Crystal record: CdZnIn4O8 (R3m)

The starting structure is a calculated one from the Alexandria database (agm004917639).

Method
Structure relaxed by r2SCAN in our DFT code. Also run on that structure: the hybrid HSE06 (our DFT code).

Computing times, on virtual CPUs of a shared AMD EPYC server
Method | k-points | One run
r2SCAN (our DFT code) | 5×5×5 | 76 s on 1 CPU
mBJ (VASP) | 5×5×5 | not given
TASK (VASP) | 5×5×5 | not given
HSE06 (our DFT code) | 3×3×3 | 86 s on 1 CPU
N12-SX (VASP) | 3×3×3 | not given
One run is the wall time to compute the 14-atom cell from scratch, at fixed geometry with those k-points, plus any analysis of its bands, orbitals and charges, which differs between methods.

For the thermal conductivity, force constants were fitted to randomly displaced supercells, with k-meshes of their own, for the phonons' Boltzmann equation with three-phonon, four-phonon and isotope scattering. The crystal is perfect, ordered and at its 0 K volume, and conduction and scattering by electrons are left out. With r2SCAN or PBEsol, half of about 90 measured crystals came within a fifth and nine in ten within a factor of 2, not counting the softest and most anharmonic, for which no value is given. Heat that tunnels between modes is added, by Wigner's formula. A random alloy can conduct several times less than an ordered one, and tens of times less if its masses differ widely. A learned potential lacks long-range dipole forces, and is typically 10 to 25% from DFT.

Structure
data_CdZnIn4O8
_symmetry_space_group_name_H-M 'R3m'
_symmetry_Int_Tables_number 160
_cell_length_a 6.459
_cell_length_b 6.459
_cell_length_c 15.419
_cell_angle_alpha 90
_cell_angle_beta 90
_cell_angle_gamma 120
loop_
_atom_site_label
_atom_site_fract_x
_atom_site_fract_y
_atom_site_fract_z
O1 0 0 0.1404
O2 0 0 0.6223
O3 0.0249 0.5125 0.1328
O4 0.2956 0.1478 0.2935
Zn1 0 0 0.3769
Cd1 0 0 0.9999
In1 0 0 0.7584
In2 0.1648 0.3295 0.2134

Properties
Property | r2SCAN | HSE06
Band gap (eV) | 0.98 | 2.07
Formation energy (eV/atom) | −1.692 | n/a
Volume per atom (Å³) | 13.26 | n/a
Mean lattice thermal conductivity at 300 K (W/(m K)) | 8.37 | n/a

In r2SCAN the gap is direct; the valence edge is mainly O p; the conduction edge is mainly In s and O s. LDA in the program VASP disagrees on the band gap, giving 0.38 eV. All-electron LDA (VWN) in the program FLEUR disagrees on the band gap, giving 0.39 eV.

Stability
At 0 K, r2SCAN finds no imaginary vibration at the zone centre.